Relaxed structures: Cd2TeS

In Cd2TeS, every Cd atom was replaced by Mg, Zn, Hg or Pb. Each began in the structure of Cd2TeS, and the atoms and the lattice relaxed within its symmetry.

Cd2TeS (Cm), relaxed in r2SCAN (VASP):
{"group": "Cm", "cell": {"a": 7.624, "b": 13.145, "c": 7.18, "beta": 90.01}, "sites": [["Cd", "2a", 0.3074, 0, 0.0176], ["Cd", "2a", 0.476, 0.5, 0.4824], ["Cd", "4b", 0.0135, 0.3206, 0.5206], ["Cd", "4b", 0.3448, 0.3454, 0.9771], ["S", "2a", 0.4903, 0.5, 0.1246], ["S", "4b", 0.3372, 0.3376, 0.6212], ["Te", "2a", 0.3256, 0, 0.6238], ["Te", "4b", 0.0048, 0.3294, 0.126]]}

Cd2TeS (Cm), relaxed in LDA (CP2K):
{"group": "Cm", "cell": {"a": 7.495, "b": 12.939, "c": 7.079, "beta": 90.02}, "sites": [["Cd", "2a", 0.3067, 0, 0.0169], ["Cd", "2a", 0.4768, 0.5, 0.4827], ["Cd", "4b", 0.014, 0.3207, 0.5199], ["Cd", "4b", 0.3443, 0.3453, 0.9772], ["S", "2a", 0.4897, 0.5, 0.1251], ["S", "4b", 0.3378, 0.3375, 0.6214], ["Te", "2a", 0.3266, 0, 0.6239], ["Te", "4b", 0.004, 0.3295, 0.1263]]}

Mg2TeS (Cm), relaxed in PBEsol (VASP):
{"group": "Cm", "cell": {"a": 7.454, "b": 12.813, "c": 6.878, "beta": 90.0}, "sites": [["Mg", "2a", 0.1346, 0.5, 0.5203], ["Mg", "2a", 0.4704, 0.5, 0.9763], ["Mg", "4b", 0.0151, 0.348, 0.0256], ["Mg", "4b", 0.1825, 0.1824, 0.4699], ["S", "2a", 0.1564, 0.5, 0.8781], ["S", "4b", 0.0034, 0.3386, 0.3815], ["Te", "2a", 0.4889, 0.5, 0.3815], ["Te", "4b", 0.174, 0.1714, 0.8759]]}

Zn2TeS (Cm), relaxed in r2SCAN (VASP):
{"group": "Cm", "cell": {"a": 7.037, "b": 12.134, "c": 6.662, "beta": 90.01}, "sites": [["S", "2a", 0.3453, 0, 0.8754], ["S", "4b", 0.4945, 0.162, 0.3776], ["Te", "2a", 0.0064, 0, 0.3743], ["Te", "4b", 0.3299, 0.3292, 0.8743], ["Zn", "2a", 0.0317, 0, 0.981], ["Zn", "2a", 0.3584, 0, 0.5183], ["Zn", "4b", 0.3164, 0.319, 0.4795], ["Zn", "4b", 0.4883, 0.1528, 0.0252]]}

Zn2TeS (Cm), relaxed in PBEsol (VASP):
{"group": "Cm", "cell": {"a": 6.986, "b": 12.063, "c": 6.619, "beta": 90.02}, "sites": [["S", "2a", 0.3455, 0, 0.8748], ["S", "4b", 0.4945, 0.162, 0.3776], ["Te", "2a", 0.0062, 0, 0.3749], ["Te", "4b", 0.3299, 0.3293, 0.8742], ["Zn", "2a", 0.0318, 0, 0.9814], ["Zn", "2a", 0.3591, 0, 0.5183], ["Zn", "4b", 0.3166, 0.3187, 0.4792], ["Zn", "4b", 0.4877, 0.1527, 0.0252]]}

Zn2TeS (Cm), relaxed in LDA (CP2K):
{"group": "Cm", "cell": {"a": 6.928, "b": 11.954, "c": 6.568, "beta": 90.02}, "sites": [["S", "2a", 0.488, 0.5, 0.1253], ["S", "4b", 0.3388, 0.3381, 0.6225], ["Te", "2a", 0.3267, 0, 0.6252], ["Te", "4b", 0.0037, 0.3291, 0.126], ["Zn", "2a", 0.3013, 0, 0.0187], ["Zn", "2a", 0.4734, 0.5, 0.4809], ["Zn", "4b", 0.0171, 0.3184, 0.521], ["Zn", "4b", 0.3457, 0.3476, 0.9745]]}

Hg2TeS (Cm), relaxed in r2SCAN (VASP) (doubtful):
{"group": "Cm", "cell": {"a": 7.661, "b": 13.203, "c": 7.256, "beta": 90.07}, "sites": [["Hg", "2a", 0.0261, 0, 0.9784], ["Hg", "2a", 0.3501, 0, 0.5183], ["Hg", "4b", 0.3209, 0.3225, 0.4816], ["Hg", "4b", 0.4908, 0.1564, 0.025], ["S", "2a", 0.3447, 0, 0.8757], ["S", "4b", 0.4955, 0.1625, 0.3793], ["Te", "2a", 0.0062, 0, 0.3713], ["Te", "4b", 0.3291, 0.3294, 0.8733]]}

Hg2TeS (Cm), relaxed in PBEsol (VASP):
{"group": "Cm", "cell": {"a": 7.591, "b": 13.101, "c": 7.182, "beta": 90.06}, "sites": [["Hg", "2a", 0.0271, 0, 0.9799], ["Hg", "2a", 0.3506, 0, 0.5167], ["Hg", "4b", 0.32, 0.3222, 0.4816], ["Hg", "4b", 0.491, 0.1561, 0.0241], ["S", "2a", 0.3451, 0, 0.8753], ["S", "4b", 0.4949, 0.1626, 0.3794], ["Te", "2a", 0.0051, 0, 0.3725], ["Te", "4b", 0.33, 0.3296, 0.8738]]}

Hg2TeS (Cm), relaxed in LDA (CP2K):
{"group": "Cm", "cell": {"a": 7.529, "b": 12.972, "c": 7.125, "beta": 90.07}, "sites": [["Hg", "2a", 0.306, 0, 0.0198], ["Hg", "2a", 0.4802, 0.5, 0.4825], ["Hg", "4b", 0.0136, 0.3213, 0.5195], ["Hg", "4b", 0.3433, 0.3447, 0.9751], ["S", "2a", 0.4888, 0.5, 0.1252], ["S", "4b", 0.3379, 0.3375, 0.6207], ["Te", "2a", 0.3271, 0, 0.6267], ["Te", "4b", 0.0042, 0.3294, 0.1266]]}

Pb2TeS (Cm), relaxed in r2SCAN (VASP):
{"group": "Cm", "cell": {"a": 6.427, "b": 18.74, "c": 6.344, "beta": 90.29}, "sites": [["Pb", "2a", 0.4182, 0, 0.4735], ["Pb", "2a", 0.4588, 0.5, 0.9302], ["Pb", "4b", 0.3717, 0.3243, 0.4337], ["Pb", "4b", 0.4219, 0.1559, 0.9773], ["S", "2a", 0.3987, 0, 0.9183], ["S", "4b", 0.4376, 0.1618, 0.4181], ["Te", "2a", 0.4229, 0.5, 0.425], ["Te", "4b", 0.4195, 0.3282, 0.9285]]}

Pb2TeS (Cm), relaxed in PBEsol (VASP):
{"group": "Cm", "cell": {"a": 6.308, "b": 18.495, "c": 6.23, "beta": 90.07}, "sites": [["Pb", "2a", 0.3821, 0, 0.0702], ["Pb", "2a", 0.4146, 0.5, 0.5316], ["Pb", "4b", 0.4118, 0.3448, 0.0267], ["Pb", "4b", 0.4561, 0.1769, 0.5672], ["S", "2a", 0.4278, 0.5, 0.0764], ["S", "4b", 0.4019, 0.3381, 0.5753], ["Te", "2a", 0.4128, 0, 0.5759], ["Te", "4b", 0.4117, 0.1724, 0.0727]]}

Pb2TeS (Cm), relaxed in LDA (CP2K):
{"group": "Cm", "cell": {"a": 6.209, "b": 18.239, "c": 6.134, "beta": 90.17}, "sites": [["Pb", "2a", 0.4181, 0, 0.4694], ["Pb", "2a", 0.4487, 0.5, 0.9308], ["Pb", "4b", 0.3781, 0.3234, 0.4334], ["Pb", "4b", 0.4214, 0.1551, 0.9735], ["S", "2a", 0.4066, 0, 0.9234], ["S", "4b", 0.4315, 0.1617, 0.4241], ["Te", "2a", 0.4211, 0.5, 0.4237], ["Te", "4b", 0.4218, 0.3277, 0.9264]]}

Hg2TeS (Cm), held on the lattice of Cd2TeS, relaxed in r2SCAN (VASP):
{"group": "Cm", "cell": {"a": 7.625, "b": 13.146, "c": 7.18, "beta": 90.01}, "sites": [["Hg", "2a", 0.3072, 0, 0.0225], ["Hg", "2a", 0.4828, 0.5, 0.4822], ["Hg", "4b", 0.0128, 0.3225, 0.5195], ["Hg", "4b", 0.3424, 0.3438, 0.9753], ["S", "2a", 0.4884, 0.5, 0.1238], ["S", "4b", 0.338, 0.3375, 0.6197], ["Te", "2a", 0.3271, 0, 0.628], ["Te", "4b", 0.004, 0.3294, 0.1262]]}

Hg2TeS (Cm), held on the lattice of Cd2TeS, relaxed in PBEsol (VASP):
{"group": "Cm", "cell": {"a": 7.545, "b": 13.029, "c": 7.114, "beta": 90.01}, "sites": [["Hg", "2a", 0.3061, 0, 0.021], ["Hg", "2a", 0.4828, 0.5, 0.4832], ["Hg", "4b", 0.0139, 0.3222, 0.5194], ["Hg", "4b", 0.3419, 0.3441, 0.9758], ["S", "2a", 0.4876, 0.5, 0.1245], ["S", "4b", 0.3389, 0.3374, 0.6198], ["Te", "2a", 0.3285, 0, 0.6272], ["Te", "4b", 0.0029, 0.3295, 0.1261]]}

Hg2TeS (Cm), held on the lattice of Cd2TeS, relaxed in LDA (CP2K):
{"group": "Cm", "cell": {"a": 7.496, "b": 12.94, "c": 7.08, "beta": 90.02}, "sites": [["Hg", "2a", 0.0274, 0, 0.9797], ["Hg", "2a", 0.3532, 0, 0.5174], ["Hg", "4b", 0.3193, 0.3214, 0.4798], ["Hg", "4b", 0.4902, 0.1551, 0.025], ["S", "2a", 0.3451, 0, 0.8749], ["S", "4b", 0.495, 0.1625, 0.3799], ["Te", "2a", 0.006, 0, 0.3736], ["Te", "4b", 0.3296, 0.3292, 0.8735]]}
